Relaxed structures: GaAl2N3

The outermost plane of Al on both faces of a (010) film of GaAl2N3 was replaced by B, Sc or In. The film has 36 atoms in its cell. They relaxed, at the in-plane lattice that an earlier step gave it.

A (010) film of GaAl2N3, about 14 Å thick ({110} on the underlying cubic axes), relaxed in PBEsol:
36
Lattice="5.4112 0 0 -1.8057 5.0995 0 0 0 25.4977" pbc="T T F"
N 0.044 1.92 6.512
N 1.809 4.417 6.524
Ga 5.258 0.109 6.717
Al 1.671 2.642 6.708
N 2.757 1.876 8.01
Al -0.89 2.544 8.008
Al 0.912 5.087 8.023
N -0.855 4.427 8.103
N -0.018 1.878 9.585
Ga 1.812 2.543 9.627
N 1.816 4.498 9.622
Al -1.792 5.086 9.642
N 2.693 1.875 11.224
Ga -0.887 2.538 11.195
N -0.884 4.493 11.188
Al 0.916 5.086 11.179
N 1.838 4.437 12.702
Al -1.794 5.091 12.739
N 0.035 1.887 12.795
Al 1.814 2.541 12.759
N 2.724 1.943 14.309
Al -0.887 2.536 14.319
N -0.915 4.425 14.274
Ga 0.916 5.088 14.302
N 0.013 1.948 15.876
Al 1.817 2.537 15.856
N 1.784 4.428 15.913
Ga -1.796 5.093 15.871
N 2.753 1.877 17.395
Al -0.891 2.537 17.475
N -0.851 4.425 17.488
Al 0.913 5.094 17.489
Al 5.279 0.092 18.79
Ga 1.649 2.658 18.781
N 0.006 1.867 18.973
N 1.847 4.47 18.986

A (010) film of GaAl2N3, about 14 Å thick ({110} on the underlying cubic axes), with B for the outermost Al, relaxed in PBEsol:
36
Lattice="5.4112 0 0 -1.8057 5.0995 0 0 0 25.474" pbc="T T F"
N 0.344 1.975 6.68
N 1.857 4.118 6.688
Ga 5.271 0.1 6.777
B 1.67 2.644 6.96
N 2.711 1.908 7.84
Al -0.882 2.573 7.978
Al 0.887 5.07 7.991
N -0.861 4.431 8.152
N -0.055 1.891 9.579
Ga 1.782 2.563 9.575
N 1.79 4.525 9.615
Al 5.4 0.003 9.662
Al 2.693 0.006 11.166
N 2.66 1.898 11.179
Ga 4.496 2.557 11.185
N -0.91 4.511 11.205
Al 5.393 0.013 12.75
Al 1.784 2.563 12.724
N 1.809 4.458 12.69
N 0.006 1.908 12.784
Ga 2.694 0.008 14.289
N 2.698 1.961 14.269
Al 4.496 2.556 14.308
N -0.948 4.448 14.295
Al 1.791 2.553 15.812
Ga 5.391 0.013 15.899
N -0.012 1.975 15.859
N 1.747 4.441 15.895
N 2.748 1.881 17.322
Al 2.726 0.024 17.496
Al 4.495 2.521 17.483
N -0.897 4.458 17.634
B 5.278 0.094 18.514
Ga 1.662 2.65 18.697
N 0.055 1.569 18.786
N 2.147 4.525 18.794

A (010) film of GaAl2N3, about 14 Å thick ({110} on the underlying cubic axes), with Sc for the outermost Al, relaxed in PBEsol:
36
Lattice="5.4112 0 0 -1.8057 5.0995 0 0 0 25.474" pbc="T T F"
Sc 1.886 2.491 6.257
N -0.009 1.951 6.466
N 1.762 4.455 6.479
Ga 5.221 0.135 6.753
N 2.76 1.875 8.025
Al -0.885 2.557 8.018
Al 0.902 5.08 8.032
N -0.878 4.443 8.097
N -0.016 1.885 9.574
Ga 1.817 2.54 9.588
N 1.809 4.494 9.61
Al 3.604 5.097 9.647
N 2.687 1.878 11.211
Ga -0.896 2.541 11.185
N -0.891 4.497 11.179
Al 0.909 5.091 11.168
Al 1.809 2.545 12.74
N 1.832 4.44 12.691
Al -1.8 5.094 12.734
N 0.029 1.891 12.783
N 2.717 1.947 14.295
Al -0.894 2.541 14.306
N -0.921 4.428 14.263
Ga 0.907 5.091 14.289
Al 1.801 2.548 15.827
N 0.006 1.944 15.864
N 1.786 4.435 15.9
Ga -1.791 5.09 15.887
N 2.73 1.894 17.377
Al 4.51 2.53 17.442
N -0.848 4.424 17.449
Al 2.724 0.007 17.456
Ga 1.613 2.684 18.721
N -0.041 1.905 18.995
N 1.793 4.501 19.008
Sc -1.722 5.04 19.217

A (010) film of GaAl2N3, about 14 Å thick ({110} on the underlying cubic axes), with In for the outermost Al, relaxed in PBEsol:
36
Lattice="5.4112 0 0 -1.8057 5.0995 0 0 0 25.474" pbc="T T F"
N -0.152 1.934 6.387
In 1.787 2.558 6.4
N 1.729 4.595 6.402
Ga 5.228 0.129 6.685
Al -0.873 2.549 8.007
Al 0.912 5.07 8.022
N 2.818 1.834 8.112
N -0.875 4.441 8.062
N 0.007 1.879 9.569
Ga 1.833 2.529 9.634
N 1.823 4.476 9.606
Al -1.792 5.087 9.619
N 2.713 1.862 11.235
Ga -0.874 2.532 11.182
N -0.876 4.487 11.159
Al 0.926 5.075 11.166
N 1.851 4.427 12.691
Al -1.781 5.082 12.716
N 0.048 1.877 12.783
Al 1.828 2.532 12.758
N -0.896 4.411 14.239
N 2.732 1.937 14.315
Al -0.876 2.525 14.308
Ga 0.929 5.081 14.292
Ga -1.775 5.079 15.84
N 0.02 1.926 15.868
Al 1.816 2.538 15.855
N 1.81 4.429 15.905
N 2.733 1.891 17.412
N -0.79 4.383 17.362
Al 2.736 0 17.467
Al -0.891 2.52 17.452
Ga 1.62 2.678 18.789
In 5.395 0.009 19.074
N -0.073 2.045 19.072
N 1.651 4.484 19.087
